Computed properties of IrRhAl2 (P21)

This crystal was derived from IrAgAl2 (P21; itself made from PtAl by substitution) by replacing Ag by Rh.

VASP relaxed the cell in LDA, with PBE PAW potentials (Al, Rh_pv, Ir), a 500 eV cutoff, Gaussian smearing of 0.1 eV.

Computing times, on virtual CPUs of a shared server
Method | k-points | One run
LDA (VASP) | 7×7×7 | 3.1 min on 1 CPU
SCAN (VASP) | 7×7×7 | 6.6 min on 4 CPUs
One run is the wall time to compute the 8-atom cell from scratch, at fixed geometry with those k-points, plus any analysis of its bands, orbitals and charges, which differs between methods.

The density of states is a broadened average over interpolated bands, and can be 20% or more from the value at the Fermi level itself.

Monoclinic, P21 (No. 4), with a = 4.773 Å, b = 4.768 Å, c = 4.774 Å, β = 90.2°
Al 2a (0.407, 0.657, 0.159), 2a (0.094, 0.844, 0.654)
Rh 2a (0.395, 0.143, 0.357)
Ir 2a (0.107, 0.356, 0.856)

Property | LDA
Formation energy (eV/atom) | −0.881
Volume per atom (Å³) | 13.58
Density of states at E_F (states/eV per atom) | 0.25

It has no band gap in LDA, and the states at the Fermi level are mainly Rh d and Ir d. The machine-learned potential SevenNet-0 has no result, as it relaxes the parent to another structure.